Relaxed structures: Sn4S2Se5Te

In Sn4S2Se5Te, every Sn atom was replaced by Ge or Zr. Each began in the structure of Sn4S2Se5Te, and the atoms and the lattice relaxed within its symmetry.

Sn4S2Se5Te (P3m1), relaxed in r2SCAN+rVV10 (our DFT code):
{"group": "P3m1", "cell": {"a": 3.812, "c": 25.025}, "sites": [["S", "1b", "1/3", "2/3", 0.5612], ["S", "1c", "2/3", "1/3", 0.1969], ["Se", "1b", "1/3", "2/3", 0.317], ["Se", "1b", "1/3", "2/3", 0.8073], ["Se", "1c", "2/3", "1/3", 0.4415], ["Se", "1c", "2/3", "1/3", 0.681], ["Se", "1c", "2/3", "1/3", 0.9302], ["Sn", "1a", 0, 0, 0.2542], ["Sn", "1a", 0, 0, 0.5044], ["Sn", "1a", 0, 0, 0.744], ["Sn", "1a", 0, 0, 0.9933], ["Te", "1b", "1/3", "2/3", 0.069]]}

Sn4S2Se5Te (P3m1), relaxed in rVV10 (our DFT code):
{"group": "P3m1", "cell": {"a": 3.909, "c": 24.398}, "sites": [["S", "1b", "1/3", "2/3", 0.5645], ["S", "1c", "2/3", "1/3", 0.1952], ["Se", "1b", "1/3", "2/3", 0.3211], ["Se", "1b", "1/3", "2/3", 0.8097], ["Se", "1c", "2/3", "1/3", 0.4391], ["Se", "1c", "2/3", "1/3", 0.677], ["Se", "1c", "2/3", "1/3", 0.9257], ["Sn", "1a", 0, 0, 0.2553], ["Sn", "1a", 0, 0, 0.505], ["Sn", "1a", 0, 0, 0.743], ["Sn", "1a", 0, 0, 0.992], ["Te", "1b", "1/3", "2/3", 0.0725]]}

Sn4S2Se5Te (P3m1), relaxed in optB88-vdW (SIESTA):
{"group": "P3m1", "cell": {"a": 3.926, "c": 24.739}, "sites": [["S", "1b", "1/3", "2/3", 0.5647], ["S", "1c", "2/3", "1/3", 0.1948], ["Se", "1b", "1/3", "2/3", 0.3198], ["Se", "1b", "1/3", "2/3", 0.8083], ["Se", "1c", "2/3", "1/3", 0.4402], ["Se", "1c", "2/3", "1/3", 0.6772], ["Se", "1c", "2/3", "1/3", 0.9273], ["Sn", "1a", 0, 0, 0.2547], ["Sn", "1a", 0, 0, 0.5055], ["Sn", "1a", 0, 0, 0.7425], ["Sn", "1a", 0, 0, 0.993], ["Te", "1b", "1/3", "2/3", 0.072]]}

Ge4S2Se5Te (P3m1), relaxed in r2SCAN+rVV10 (our DFT code):
{"group": "P3m1", "cell": {"a": 3.558, "c": 24.845}, "sites": [["Ge", "1a", 0, 0, 0.2544], ["Ge", "1a", 0, 0, 0.5048], ["Ge", "1a", 0, 0, 0.7443], ["Ge", "1a", 0, 0, 0.9889], ["S", "1b", "1/3", "2/3", 0.5594], ["S", "1c", "2/3", "1/3", 0.1993], ["Se", "1b", "1/3", "2/3", 0.3143], ["Se", "1b", "1/3", "2/3", 0.805], ["Se", "1c", "2/3", "1/3", 0.4447], ["Se", "1c", "2/3", "1/3", 0.6842], ["Se", "1c", "2/3", "1/3", 0.93], ["Te", "1b", "1/3", "2/3", 0.0708]]}

Ge4S2Se5Te (P3m1), relaxed in optB88-vdW (SIESTA):
{"group": "P3m1", "cell": {"a": 3.655, "c": 25.02}, "sites": [["Ge", "1a", 0, 0, 0.2552], ["Ge", "1a", 0, 0, 0.5057], ["Ge", "1a", 0, 0, 0.7412], ["Ge", "1a", 0, 0, 0.986], ["S", "1b", "1/3", "2/3", 0.5618], ["S", "1c", "2/3", "1/3", 0.1982], ["Se", "1b", "1/3", "2/3", 0.3169], ["Se", "1b", "1/3", "2/3", 0.804], ["Se", "1c", "2/3", "1/3", 0.4438], ["Se", "1c", "2/3", "1/3", 0.6792], ["Se", "1c", "2/3", "1/3", 0.926], ["Te", "1b", "1/3", "2/3", 0.0821]]}

Zr4S2Se5Te (P3m1), relaxed in r2SCAN+rVV10 (our DFT code):
{"group": "P3m1", "cell": {"a": 3.78, "c": 24.784}, "sites": [["S", "1b", "1/3", "2/3", 0.5597], ["S", "1c", "2/3", "1/3", 0.1973], ["Se", "1b", "1/3", "2/3", 0.317], ["Se", "1b", "1/3", "2/3", 0.8086], ["Se", "1c", "2/3", "1/3", 0.4402], ["Se", "1c", "2/3", "1/3", 0.6817], ["Se", "1c", "2/3", "1/3", 0.9312], ["Te", "1b", "1/3", "2/3", 0.0695], ["Zr", "1a", 0, 0, 0.2526], ["Zr", "1a", 0, 0, 0.5047], ["Zr", "1a", 0, 0, 0.745], ["Zr", "1a", 0, 0, 0.9925]]}

Zr4S2Se5Te (P3m1), relaxed in optB88-vdW (SIESTA):
{"group": "P3m1", "cell": {"a": 3.802, "c": 25.008}, "sites": [["S", "1b", "1/3", "2/3", 0.5596], ["S", "1c", "2/3", "1/3", 0.1972], ["Se", "1b", "1/3", "2/3", 0.3174], ["Se", "1b", "1/3", "2/3", 0.8086], ["Se", "1c", "2/3", "1/3", 0.4395], ["Se", "1c", "2/3", "1/3", 0.6811], ["Se", "1c", "2/3", "1/3", 0.9313], ["Te", "1b", "1/3", "2/3", 0.0705], ["Zr", "1a", 0, 0, 0.2527], ["Zr", "1a", 0, 0, 0.5045], ["Zr", "1a", 0, 0, 0.7447], ["Zr", "1a", 0, 0, 0.9929]]}

Zr4S2Se5Te (P3m1), held on the lattice of Sn4S2Se5Te, relaxed in r2SCAN+rVV10 (our DFT code):
{"group": "P3m1", "cell": {"a": 3.811, "c": 25.036}, "sites": [["S", "1b", "1/3", "2/3", 0.5586], ["S", "1c", "2/3", "1/3", 0.1984], ["Se", "1b", "1/3", "2/3", 0.3159], ["Se", "1b", "1/3", "2/3", 0.8076], ["Se", "1c", "2/3", "1/3", 0.4412], ["Se", "1c", "2/3", "1/3", 0.6828], ["Se", "1c", "2/3", "1/3", 0.9322], ["Te", "1b", "1/3", "2/3", 0.0683], ["Zr", "1a", 0, 0, 0.2526], ["Zr", "1a", 0, 0, 0.5046], ["Zr", "1a", 0, 0, 0.7451], ["Zr", "1a", 0, 0, 0.9925]]}

Zr4S2Se5Te (P3m1), held on the lattice of Sn4S2Se5Te, relaxed in rVV10 (our DFT code):
{"group": "P3m1", "cell": {"a": 3.909, "c": 24.393}, "sites": [["S", "1b", "1/3", "2/3", 0.5592], ["S", "1c", "2/3", "1/3", 0.1978], ["Se", "1b", "1/3", "2/3", 0.3176], ["Se", "1b", "1/3", "2/3", 0.8086], ["Se", "1c", "2/3", "1/3", 0.4397], ["Se", "1c", "2/3", "1/3", 0.6808], ["Se", "1c", "2/3", "1/3", 0.9312], ["Te", "1b", "1/3", "2/3", 0.0706], ["Zr", "1a", 0, 0, 0.2524], ["Zr", "1a", 0, 0, 0.505], ["Zr", "1a", 0, 0, 0.7445], ["Zr", "1a", 0, 0, 0.9926]]}

Zr4S2Se5Te (P3m1), held on the lattice of Sn4S2Se5Te, relaxed in optB88-vdW (SIESTA):
{"group": "P3m1", "cell": {"a": 3.926, "c": 24.74}, "sites": [["S", "1b", "1/3", "2/3", 0.558], ["S", "1c", "2/3", "1/3", 0.199], ["Se", "1b", "1/3", "2/3", 0.3158], ["Se", "1b", "1/3", "2/3", 0.807], ["Se", "1c", "2/3", "1/3", 0.4414], ["Se", "1c", "2/3", "1/3", 0.6824], ["Se", "1c", "2/3", "1/3", 0.9328], ["Te", "1b", "1/3", "2/3", 0.0689], ["Zr", "1a", 0, 0, 0.2525], ["Zr", "1a", 0, 0, 0.5049], ["Zr", "1a", 0, 0, 0.7446], ["Zr", "1a", 0, 0, 0.9927]]}
